Relaxed structures: Ta2VO6

In Ta2VO6, one O atom in 24 (next to 1 Ta) was replaced by F, S or Cl. All runs used one cell of 36 atoms, in which the atoms and the lattice relaxed.

Ta2VO6 (C2/m), spin-polarized, relaxed in HISS:
{"group": "C2/m", "cell": {"a": 9.852, "b": 3.74, "c": 6.808, "beta": 116.43}, "sites": [["O", "4i", 0.0158, 0, 0.6983], ["O", "4i", 0.1516, 0.5, 0.1024], ["O", "4i", 0.1984, 0.5, 0.5658], ["Ta", "4i", 0.181, 0, 0.637], ["V", "2a", 0, 0, 0]]}

F substituting for O (next to 1 Ta) in Ta2VO6 (C2/m), 1 in 24, spin-polarized, relaxed in HSE06:
36
Lattice="0 7.4958 0 3.0864 3.7479 -6.099 -9.9712 0 0.0222" pbc="T T T"
V -1.854 5.515 -6.063
V 3.082 7.496 -6.091
V -1.854 9.476 -6.063
O -0.732 7.496 -5.481
O -0.756 3.748 -5.396
O -5.699 5.594 -5.439
O -5.699 9.398 -5.439
O 2.009 3.748 -4.349
O -2.996 5.639 -4.274
O 1.977 7.496 -4.263
O -2.996 9.352 -4.274
Ta -4.804 5.617 -3.858
Ta 0.148 7.496 -3.894
Ta -4.804 9.375 -3.858
Ta 0.191 3.748 -3.8
O -5.132 3.748 -3.392
O -0.233 5.626 -3.438
O -5.232 7.496 -3.44
O -0.233 9.365 -3.438
O -1.733 3.748 -2.651
O -6.65 1.881 -2.608
O -6.65 5.615 -2.608
O -1.653 7.496 -2.649
Ta -7.168 3.748 -2.429
Ta -2.058 1.872 -2.198
Ta -2.058 5.624 -2.198
Ta -7.046 7.496 -2.201
O -3.873 1.818 -1.801
O -8.994 3.748 -1.804
O -3.873 5.678 -1.801
O -8.858 7.496 -1.807
O -1.176 1.879 -0.614
F -6.167 3.748 -0.629
O -1.176 5.617 -0.614
O -6.146 7.496 -0.615
V -9.946 7.496 -0.005

F substituting for O (next to 1 Ta) in Ta2VO6 (C2/m), 1 in 24, spin-polarized, relaxed in PBEsol:
36
Lattice="0 7.4438 0 3.061 3.7219 -5.9875 -9.9178 0 0.0074" pbc="T T T"
V -1.829 5.424 -5.955
V 3.043 7.444 -5.966
V -1.829 9.464 -5.955
O -0.741 3.722 -5.378
O -5.719 5.505 -5.392
O -0.785 7.444 -5.449
O -5.719 9.383 -5.392
O 2.056 3.722 -4.303
O -2.957 5.576 -4.249
O 1.991 7.444 -4.204
O -2.957 9.311 -4.249
Ta 0.137 7.444 -3.863
Ta -4.775 5.575 -3.814
Ta -4.775 9.313 -3.814
Ta 0.204 3.722 -3.729
O -0.226 5.589 -3.362
O -5.2 7.444 -3.405
O -0.226 9.299 -3.362
O -5.125 3.722 -3.301
O -6.622 1.865 -2.566
O -1.738 3.722 -2.642
O -6.622 5.579 -2.566
O -1.663 7.444 -2.622
Ta -7.153 3.722 -2.386
Ta -7.03 7.444 -2.156
Ta -2.054 1.862 -2.141
Ta -2.054 5.582 -2.141
O -3.887 1.796 -1.752
O -3.887 5.648 -1.752
O -8.855 7.444 -1.763
O -8.944 3.722 -1.712
O -1.141 1.907 -0.552
F -6.197 3.722 -0.593
O -1.141 5.537 -0.552
O -6.049 7.444 -0.577
V -9.891 7.444 -0.016

F substituting for O (next to 1 Ta) in Ta2VO6 (C2/m), 1 in 24, spin-polarized, relaxed in r2SCAN:
36
Lattice="0 7.4736 0 3.0758 3.7368 -6.0701 -9.9586 0 0.011" pbc="T T T"
V -1.857 5.496 -6.043
V -6.886 7.474 -6.044
V -1.857 9.451 -6.043
O -0.745 7.474 -5.488
O -0.75 3.737 -5.411
O -5.704 5.581 -5.447
O -5.704 9.366 -5.447
O 2.036 3.737 -4.334
O -2.985 5.624 -4.275
O 1.982 7.474 -4.251
O -2.985 9.323 -4.275
Ta -4.796 5.602 -3.861
Ta 0.146 7.474 -3.896
Ta -4.796 9.345 -3.861
Ta 0.195 3.737 -3.797
O -5.135 3.737 -3.385
O -0.227 5.609 -3.42
O -5.222 7.474 -3.429
O -0.227 9.338 -3.42
O -1.745 3.737 -2.652
O -6.649 1.876 -2.597
O -6.649 5.598 -2.597
O -1.663 7.474 -2.643
Ta -7.174 3.737 -2.418
Ta -2.061 1.868 -2.176
Ta -2.061 5.606 -2.176
Ta -7.048 7.474 -2.182
O -3.883 1.815 -1.792
O -8.982 3.737 -1.779
O -3.883 5.659 -1.792
O -8.866 7.474 -1.798
O -1.175 1.877 -0.585
F -6.169 3.737 -0.621
O -1.175 5.597 -0.585
O -6.137 7.474 -0.59
V -9.934 7.474 -0.013

F substituting for O (next to 1 Ta) in Ta2VO6 (C2/m), 1 in 24, spin-polarized, relaxed in r2SCAN+D3(BJ):
36
Lattice="0 7.4545 0 3.0651 3.7272 -6.0373 -9.9292 0 0.0083" pbc="T T T"
V -1.854 5.487 -6.013
V -6.867 7.454 -6.013
V -1.854 9.422 -6.013
O -0.741 7.454 -5.476
O -0.744 3.727 -5.4
O -5.683 5.567 -5.438
O -5.683 9.341 -5.438
O 2.034 3.727 -4.312
O -2.97 5.614 -4.254
O -2.97 9.294 -4.254
O 1.983 7.454 -4.227
Ta 0.146 7.454 -3.882
Ta 0.194 3.727 -3.784
Ta -4.781 5.588 -3.849
Ta -4.781 9.321 -3.849
O -5.118 3.727 -3.369
O -0.228 5.595 -3.402
O -5.209 7.454 -3.412
O -0.228 9.314 -3.402
O -6.628 1.871 -2.584
O -1.743 3.727 -2.642
O -6.628 5.584 -2.584
O -1.658 7.454 -2.627
Ta -7.154 3.727 -2.4
Ta -2.057 1.863 -2.159
Ta -2.057 5.592 -2.159
Ta -7.029 7.454 -2.164
O -3.879 1.809 -1.784
O -8.963 3.727 -1.771
O -3.879 5.645 -1.784
O -8.849 7.454 -1.794
O -1.177 1.874 -0.564
F -6.155 3.727 -0.601
O -1.177 5.581 -0.564
O -6.128 7.454 -0.568
V -9.904 7.454 -0.017

F substituting for O (next to 1 Ta) in Ta2VO6 (C2/m), 1 in 24, spin-polarized, relaxed in HISS:
36
Lattice="0 7.4887 0 3.0724 3.7444 -6.0667 -9.9626 0 0.0036" pbc="T T T"
V -1.871 5.534 -6.045
V -1.871 9.444 -6.045
O -0.716 7.489 -5.452
O -0.767 3.744 -5.39
O -5.695 5.592 -5.421
O -5.695 9.386 -5.421
O 1.958 3.744 -4.293
O -2.999 5.643 -4.244
O 1.974 7.489 -4.231
O -2.999 9.335 -4.244
Ta 0.15 7.489 -3.867
Ta 0.148 3.744 -3.802
Ta -4.807 5.612 -3.844
Ta -4.807 9.365 -3.844
O -5.117 3.744 -3.392
O -0.259 5.623 -3.439
O -5.237 7.489 -3.435
O -0.259 9.355 -3.439
O -6.633 1.876 -2.602
O -1.722 3.744 -2.637
O -6.633 5.612 -2.602
O -1.65 7.489 -2.631
Ta -7.138 3.744 -2.407
Ta -2.063 1.867 -2.2
Ta -2.063 5.622 -2.2
Ta -7.043 7.489 -2.207
O -9.001 3.744 -1.857
O -3.875 1.821 -1.812
O -3.875 5.668 -1.812
O -8.858 7.489 -1.829
O -1.189 1.871 -0.62
F -6.114 3.744 -0.612
O -1.189 5.618 -0.62
O -6.163 7.489 -0.621
V -0.003 3.744 -0.005
V -9.945 7.489 -0.013

S substituting for O (next to 1 Ta) in Ta2VO6 (C2/m), 1 in 24, spin-polarized, relaxed in HSE06:
36
Lattice="0 7.5274 0 2.9943 3.7637 -6.1401 -9.9104 0 -0.0983" pbc="T T T"
V -1.93 5.484 -6.171
V -1.93 9.571 -6.171
O -0.755 3.764 -5.551
O -5.735 5.513 -5.55
O -0.651 7.527 -5.575
O -5.735 9.541 -5.55
O 1.921 3.764 -4.321
O -2.99 5.503 -4.301
O 1.965 7.527 -4.3
O -2.99 9.552 -4.301
Ta -4.823 5.633 -3.989
Ta 0.128 7.527 -3.961
Ta -4.823 9.422 -3.989
Ta 0.092 3.764 -3.931
O -5.213 7.527 -3.584
O -5.209 3.764 -3.469
O -0.268 5.646 -3.523
O -0.268 9.408 -3.523
O -6.664 1.884 -2.783
O -6.664 5.643 -2.783
O -1.674 3.764 -2.673
O -1.694 7.527 -2.731
Ta -7.102 3.764 -2.434
Ta -2.075 1.879 -2.26
Ta -2.075 5.648 -2.26
Ta -7.028 7.527 -2.34
O -8.919 3.764 -2.03
O -3.889 1.823 -1.878
O -3.889 5.704 -1.878
O -8.834 7.527 -1.948
O -6.115 7.527 -0.754
O -1.173 1.905 -0.677
O -1.173 5.623 -0.677
S -6.391 3.764 -0.278
V -9.892 7.527 -0.113
V -0.024 3.764 -0.032

S substituting for O (next to 1 Ta) in Ta2VO6 (C2/m), 1 in 24, spin-polarized, relaxed in PBEsol:
36
Lattice="0 7.469 0 2.9626 3.7345 -5.9761 -9.8846 0 -0.1341" pbc="T T T"
V -1.997 5.437 -6.035
V -1.997 9.501 -6.035
O -5.731 5.278 -5.49
O -0.731 7.469 -5.516
O -5.731 9.66 -5.49
O -0.839 3.735 -5.438
O 1.924 3.735 -4.261
O -2.921 5.424 -4.195
O 1.964 7.469 -4.232
O -2.921 9.514 -4.195
Ta -4.793 5.59 -3.95
Ta -4.793 9.348 -3.95
Ta 0.107 7.469 -3.904
Ta 0.097 3.735 -3.833
O -5.233 7.469 -3.549
O -0.268 5.608 -3.425
O -0.268 9.33 -3.425
O -5.14 3.735 -3.333
O -6.645 1.86 -2.771
O -6.645 5.609 -2.771
O -1.712 7.469 -2.675
O -1.68 3.735 -2.573
Ta -7.066 3.735 -2.394
Ta -7.036 7.469 -2.315
Ta -2.098 1.863 -2.184
Ta -2.098 5.606 -2.184
O -8.912 3.735 -1.966
O -8.868 7.469 -1.937
O -3.93 1.789 -1.808
O -3.93 5.68 -1.808
O -6.071 7.469 -0.715
O -1.124 1.934 -0.604
O -1.124 5.535 -0.604
S -6.434 3.735 -0.173
V -9.857 7.469 -0.166
V -0.095 3.735 -0.081

S substituting for O (next to 1 Ta) in Ta2VO6 (C2/m), 1 in 24, spin-polarized, relaxed in r2SCAN:
36
Lattice="0 7.5044 0 2.982 3.7522 -6.1023 -9.9025 0 -0.1137" pbc="T T T"
V -1.944 5.467 -6.143
V -1.944 9.542 -6.143
O -5.746 5.48 -5.559
O -0.66 7.504 -5.584
O -5.746 9.529 -5.559
O -0.774 3.752 -5.536
O 1.927 3.752 -4.308
O -2.975 5.466 -4.288
O 1.968 7.504 -4.286
O -2.975 9.543 -4.288
Ta -4.818 5.617 -3.998
Ta 0.124 7.504 -3.96
Ta -4.818 9.392 -3.998
Ta 0.098 3.752 -3.916
O -5.205 7.504 -3.575
O -5.197 3.752 -3.455
O -0.265 5.631 -3.502
O -0.265 9.377 -3.502
O -6.664 1.875 -2.785
O -6.664 5.629 -2.785
O -1.713 7.504 -2.734
O -1.676 3.752 -2.64
Ta -7.093 3.752 -2.415
Ta -7.034 7.504 -2.33
Ta -2.084 1.872 -2.235
Ta -2.084 5.632 -2.235
O -8.92 3.752 -2.018
O -3.906 1.815 -1.862
O -3.906 5.689 -1.862
O -8.847 7.504 -1.946
O -6.109 7.504 -0.735
O -1.171 1.887 -0.647
O -1.171 5.618 -0.647
S -6.4 3.752 -0.245
V -0.022 3.752 -0.033
V 0.009 7.504 -0.021

S substituting for O (next to 1 Ta) in Ta2VO6 (C2/m), 1 in 24, spin-polarized, relaxed in r2SCAN+D3(BJ):
36
Lattice="0 7.4824 0 2.9691 3.7412 -6.0651 -9.8685 0 -0.1173" pbc="T T T"
V -1.94 5.455 -6.109
V -1.94 9.51 -6.109
O -0.658 7.482 -5.573
O -0.765 3.741 -5.523
O -5.729 5.466 -5.547
O -5.729 9.499 -5.547
O 1.927 3.741 -4.279
O -2.954 5.439 -4.263
O 1.966 7.482 -4.261
O -2.954 9.526 -4.263
Ta -4.798 5.602 -3.987
Ta -4.798 9.362 -3.987
Ta 0.099 3.741 -3.899
Ta 0.123 7.482 -3.946
O -5.188 7.482 -3.55
O -0.264 5.616 -3.481
O -0.264 9.349 -3.481
O -5.177 3.741 -3.441
O -6.64 1.869 -2.772
O -6.64 5.614 -2.772
O -1.714 7.482 -2.725
O -1.666 3.741 -2.616
Ta -7.065 3.741 -2.397
Ta -7.013 7.482 -2.313
Ta -2.081 1.867 -2.216
Ta -2.081 5.616 -2.216
O -8.892 3.741 -2.007
O -3.904 1.811 -1.856
O -3.904 5.671 -1.856
O -8.829 7.482 -1.943
O -6.095 7.482 -0.714
O -1.175 1.876 -0.624
O -1.175 5.606 -0.624
S -6.389 3.741 -0.221
V -0.017 3.741 -0.031
V 0.003 7.482 -0.023

S substituting for O (next to 1 Ta) in Ta2VO6 (C2/m), 1 in 24, spin-polarized, relaxed in HISS:
36
Lattice="0 7.5188 0 2.9907 3.7594 -6.1294 -9.8829 0 -0.0906" pbc="T T T"
V -1.911 5.478 -6.154
V -1.911 9.56 -6.154
O -0.639 7.519 -5.553
O -0.736 3.759 -5.534
O -5.715 5.529 -5.523
O -5.715 9.508 -5.523
O 1.919 3.759 -4.301
O -2.981 5.499 -4.282
O 1.964 7.519 -4.281
O -2.981 9.539 -4.282
Ta -4.809 5.628 -3.967
Ta -4.809 9.41 -3.967
Ta 0.094 3.759 -3.916
Ta 0.132 7.519 -3.944
O -5.199 7.519 -3.568
O -5.202 3.759 -3.468
O -0.27 5.64 -3.519
O -0.27 9.398 -3.519
O -6.639 1.884 -2.766
O -6.639 5.635 -2.766
O -1.661 3.759 -2.662
O -1.685 7.519 -2.727
Ta -7.08 3.759 -2.429
Ta -2.067 1.876 -2.263
Ta -2.067 5.642 -2.263
Ta -7.005 7.519 -2.335
O -8.892 3.759 -2.03
O -8.809 7.519 -1.952
O -3.878 1.822 -1.888
O -3.878 5.696 -1.888
O -6.106 7.519 -0.753
O -1.176 1.887 -0.684
O -1.176 5.632 -0.684
S -6.38 3.759 -0.281
V -9.871 7.519 -0.107
V -0.011 3.759 -0.025

Cl substituting for O (next to 1 Ta) in Ta2VO6 (C2/m), 1 in 24, spin-polarized, relaxed in HSE06:
36
Lattice="0 7.5227 0 3.05 3.7614 -6.1466 -9.9971 0 -0.0502" pbc="T T T"
V -1.885 5.454 -6.125
V -1.885 9.591 -6.125
O -0.801 3.761 -5.454
O -5.738 5.548 -5.504
O -0.664 7.523 -5.541
O -5.738 9.497 -5.504
O 1.931 3.761 -4.469
O -3.013 5.58 -4.297
O 1.979 7.523 -4.295
O -3.013 9.466 -4.297
Ta -4.835 5.627 -3.93
Ta 0.142 7.523 -3.935
Ta -4.835 9.419 -3.93
Ta 0.131 3.761 -3.844
O -0.262 5.647 -3.494
O -5.251 7.523 -3.541
O -0.262 9.398 -3.494
O -5.171 3.761 -3.442
O -6.711 1.889 -2.735
O -1.75 3.761 -2.674
O -6.711 5.634 -2.735
O -1.678 7.523 -2.698
Ta -7.253 3.761 -2.646
Ta -7.07 7.523 -2.306
Ta -2.082 1.877 -2.236
Ta -2.082 5.646 -2.236
O 0.938 3.761 -1.901
O -8.875 7.523 -1.901
O -3.895 1.802 -1.837
O -3.895 5.721 -1.837
O -1.163 1.903 -0.667
O -1.163 5.62 -0.667
O -6.151 7.523 -0.72
Cl -6.378 3.761 -0.37
V -9.943 7.523 -0.092
V -0.021 3.761 -0.015

Cl substituting for O (next to 1 Ta) in Ta2VO6 (C2/m), 1 in 24, spin-polarized, relaxed in PBEsol:
36
Lattice="0 7.4729 0 3.0147 3.7364 -6.046 -9.8911 0 -0.0542" pbc="T T T"
V -1.823 5.319 -6.002
V -1.823 9.627 -6.002
O -5.705 5.384 -5.48
O -0.659 7.473 -5.528
O -5.705 9.562 -5.48
O -0.85 3.736 -5.391
O 1.996 3.736 -4.512
O -2.948 5.505 -4.263
O -2.948 9.441 -4.263
O 1.988 7.473 -4.238
Ta -4.793 5.576 -3.902
Ta 0.13 7.473 -3.897
Ta -4.793 9.37 -3.902
Ta 0.222 3.736 -3.648
O -5.199 7.473 -3.549
O -5.116 3.736 -3.355
O -0.264 5.618 -3.421
O -0.264 9.328 -3.421
O -6.647 1.868 -2.707
O -6.647 5.604 -2.707
O -1.696 7.473 -2.669
Ta -7.244 3.736 -2.643
O -1.772 3.736 -2.614
Ta -7.006 7.473 -2.277
Ta -2.076 1.87 -2.181
Ta -2.076 5.603 -2.181
O -8.823 7.473 -1.865
O -3.906 1.768 -1.778
O -8.984 3.736 -1.756
O -3.906 5.705 -1.778
O -6.006 7.473 -0.685
O -1.113 1.936 -0.611
O -1.113 5.537 -0.611
Cl -6.288 3.736 -0.366
V -9.846 7.473 -0.119
V -0.072 3.736 -0.006

Cl substituting for O (next to 1 Ta) in Ta2VO6 (C2/m), 1 in 24, spin-polarized, relaxed in r2SCAN:
36
Lattice="0 7.499 0 3.0456 3.7495 -6.1255 -9.9791 0 -0.0483" pbc="T T T"
V -1.871 5.425 -6.1
V -1.871 9.573 -6.1
O -5.731 5.513 -5.51
O -0.67 7.499 -5.547
O -5.731 9.484 -5.51
O -0.803 3.749 -5.44
O 1.954 3.749 -4.502
O -2.992 5.553 -4.293
O 1.983 7.499 -4.289
O -2.992 9.445 -4.293
Ta -4.819 5.609 -3.93
Ta 0.142 7.499 -3.933
Ta -4.819 9.389 -3.93
Ta 0.151 3.749 -3.81
O -0.25 5.632 -3.463
O -5.235 7.499 -3.538
O -0.25 9.366 -3.463
O -5.17 3.749 -3.429
O -6.711 1.882 -2.736
Ta -7.27 3.749 -2.663
O -1.761 3.749 -2.656
O -6.711 5.617 -2.736
O -1.689 7.499 -2.691
Ta -7.062 7.499 -2.289
Ta -2.084 1.872 -2.21
Ta -2.084 5.627 -2.21
O -9.027 3.749 -1.882
O -8.872 7.499 -1.883
O -3.906 1.794 -1.822
O -3.906 5.705 -1.822
O -6.126 7.499 -0.7
O -1.155 1.901 -0.636
O -1.155 5.598 -0.636
Cl -6.37 3.749 -0.379
V -9.916 7.499 -0.093
V -0.026 3.749 -0.006

Cl substituting for O (next to 1 Ta) in Ta2VO6 (C2/m), 1 in 24, spin-polarized, relaxed in r2SCAN+D3(BJ):
36
Lattice="0 7.4835 0 3.0177 3.7417 -6.098 -9.926 0 -0.0671" pbc="T T T"
V -1.874 5.43 -6.082
V -1.874 9.537 -6.082
O -0.664 7.483 -5.552
O -0.76 3.742 -5.472
O -5.718 5.529 -5.516
O -5.718 9.438 -5.516
O 1.973 3.742 -4.434
O -2.979 5.534 -4.283
O 1.981 7.483 -4.267
O -2.979 9.433 -4.283
Ta -4.808 5.598 -3.933
Ta 0.14 7.483 -3.933
Ta -4.808 9.369 -3.933
Ta 0.14 3.742 -3.829
O -0.254 5.619 -3.466
O -5.208 7.483 -3.52
O -0.254 9.347 -3.466
O -5.161 3.742 -3.438
O -6.674 1.876 -2.718
O -1.744 3.742 -2.658
O -6.674 5.607 -2.718
O -1.693 7.483 -2.699
Ta -7.229 3.742 -2.616
Ta -7.027 7.483 -2.271
Ta -2.079 1.867 -2.206
Ta -2.079 5.617 -2.206
O -8.843 7.483 -1.898
O -3.9 1.801 -1.828
O 0.912 3.742 -1.846
O -3.9 5.683 -1.828
O -6.104 7.483 -0.676
O -1.16 1.88 -0.626
O -1.16 5.603 -0.626
Cl -6.343 3.742 -0.35
V -9.897 7.483 -0.123
V -0.008 3.742 -0.002
